Relaxed structures: NaAuO2

One point defect at a time was put into NaAuO2: Au vacancy; O interstitial; Au interstitial. The perfect cell has 32 atoms. Its lattice was held, and the atoms relaxed.

A neutral Au vacancy in NaAuO2 (P21/m), 32-atom cell, spin-polarized, relaxed in PBEsol (VASP):
31
Lattice="-5.3985 -5.6116 0 -1.7994 5.6115 -5.8872 1.7994 -5.6115 -5.8872" pbc="T T T"
Au -5.362 -5.697 -10.38
Na -3.632 -3.145 -10.287
O -5.349 -4.357 -8.865
O -1.885 -4.234 -8.861
O 0.009 -1.381 -8.822
O -3.594 -1.306 -8.787
Na -3.501 -8.333 -7.359
Au -5.35 -5.648 -7.359
Au -1.894 -5.558 -7.359
Na -1.841 -2.405 -7.359
Na -5.578 -2.213 -7.359
Au -3.592 0.09 -7.359
O -1.845 -6.933 -5.919
O -5.349 -4.357 -5.853
O -1.885 -4.234 -5.857
O 0.009 -1.381 -5.896
O -3.594 -1.306 -5.931
O -3.602 1.396 -5.848
O -1.775 4.122 -5.779
O -3.553 -9.814 -5.665
Na 0.018 -3.262 -4.481
Au -1.837 -5.611 -4.413
Na -3.632 -3.145 -4.431
Au -3.636 0.001 -4.418
Na -1.781 2.349 -4.35
Au -5.362 -5.697 -4.338
O -5.352 -4.203 -3.166
O 0.024 -1.49 -3.052
O -1.803 -4.216 -2.983
O -3.645 -1.322 -2.912
Na -1.603 -2.143 -1.472

A neutral O interstitial in NaAuO2 (P21/m), 32-atom cell, relaxed in PBEsol (VASP):
33
Lattice="-5.3985 -5.6116 0 -1.7994 5.6115 -5.8872 1.7994 -5.6115 -5.8872" pbc="T T T"
Au -0.031 -0.026 -10.422
Na -3.626 -3.139 -10.33
O -5.297 -4.243 -8.993
O 0.109 -1.343 -8.914
O -1.484 -4.217 -8.803
O -3.409 -1.339 -8.837
Au -5.38 -5.562 -7.48
Na -5.499 -2.464 -7.484
Na -1.655 -2.424 -7.457
Na -3.598 -7.989 -7.401
Au -3.56 -0.023 -7.34
Au -1.682 -5.475 -7.233
O -3.576 -1.695 -6.302
O -3.719 -9.853 -5.965
O -5.493 -4.257 -5.975
O -0.038 -1.332 -6.037
O -1.979 4.265 -6.037
O -1.838 -6.875 -5.825
O -1.732 -4.12 -5.751
O -3.776 1.213 -5.756
O -4.512 -1.549 -5.239
Au -5.354 -5.624 -4.529
Na 0.057 -3.135 -4.484
Na -1.722 2.406 -4.481
Au -1.686 -5.548 -4.345
Na -3.437 -3.251 -4.166
Au -3.833 -0.045 -4.187
O -5.263 -4.245 -3.078
O 0.131 -1.331 -3.021
O -1.634 -4.187 -2.855
O -3.579 -1.334 -2.677
Au -0.015 0.044 -1.581
Na -1.866 -2.447 -1.333

A neutral Au interstitial in NaAuO2 (P21/m), 32-atom cell, relaxed in PBEsol (VASP):
33
Lattice="-5.3985 -5.6116 0 -1.7994 5.6115 -5.8872 1.7994 -5.6115 -5.8872" pbc="T T T"
Au -5.347 -5.551 -10.428
Na -3.651 -3.129 -10.321
O -5.3 -4.149 -8.997
O 0.261 -1.248 -8.934
O -1.677 -4.251 -8.845
O -3.585 -1.354 -8.72
Na -1.546 -2.203 -8.061
Au -5.38 -5.475 -7.49
Na -5.563 -2.367 -7.503
Na -3.677 -7.872 -7.267
Au -1.68 -5.552 -7.306
Au -3.692 0.025 -7.242
O -0.07 -1.266 -6.062
O -3.719 -9.774 -5.968
O -5.658 -4.198 -5.992
O -1.853 4.323 -6.024
O -1.732 -6.952 -5.879
O -1.449 -4.2 -5.818
Au -2.875 -2.827 -5.803
O -4.198 -1.357 -5.813
O -3.811 1.382 -5.756
Na -1.79 2.477 -4.572
Au -0.169 0.039 -4.537
Na 0.079 -3.08 -4.431
Au -1.635 -5.63 -4.343
Au -3.787 -0.035 -4.328
Na -3.605 -3.523 -3.284
O -5.677 -4.196 -3.064
O -0.108 -1.283 -3.01
O -1.523 -4.267 -2.821
O -3.667 -1.356 -2.795
Au -0.162 0.102 -1.57
Na -1.726 -2.397 -1.334
